Crystal record: Ag3Ba2SrAsSb2 (Amm2)

This crystal was modelled from Na3Ba3AsSb2 (P-62m) by replacing 33.3% of the Ba by Sr in an ordered pattern, then replacing Na by Ag.

We optimised the atoms and lattice with plane-wave r2SCAN in VASP, keeping the symmetry. For comparison we relaxed it with PBEsol (VASP) and the machine-learned potential PET-OMat-S.

Computing times, on virtual CPUs of a shared Intel Xeon server
Method | k-points | One run
r2SCAN (VASP) | 4×4×6 | not given
r2SCAN (GPAW) | 4×4×6 | 27 min on 8 CPUs
PBEsol (VASP) | 4×4×6 | not given
SCAN (VASP) | 4×4×6 | not given
TASK (GPAW) | 4×4×6 | 4.5 min on 6 CPUs
HSE06 (VASP) | 2×2×3 | not given
PET-OMat-S | n/a | under 1 s on 1 CPU
One run is the wall time to compute the 9-atom cell from scratch, at fixed geometry with those k-points, plus any analysis of its bands, orbitals and charges, which differs between methods.

A machine-learned potential finds that this structure, once disturbed, distorts and gains at least 76 meV per atom.

The crystal is orthorhombic, Amm2 (No. 38), with a = 4.856 Å, b = 13.509 Å, c = 7.856 Å. Its sites are Ag 2a (0, 0, 0.242), 4d (0, 0.3859, 0.378); As 2b (1/2, 0, 0.992); Sb 4d (0, 0.3395, 0.002); Sr 2b (1/2, 0, 0.602); Ba 4e (1/2, 0.2024, 0.202).

Property | r2SCAN | PBEsol | PET-OMat-S
Formation energy (eV/atom) | −0.776 | −0.664 | −0.647
Volume per atom (Å³) | 28.63 | 27.08 | 29.15

It has no band gap in r2SCAN.

At 0 K, PET-OMat-S finds it unstable, with imaginary vibration at the zone centre (down to 43i cm⁻¹).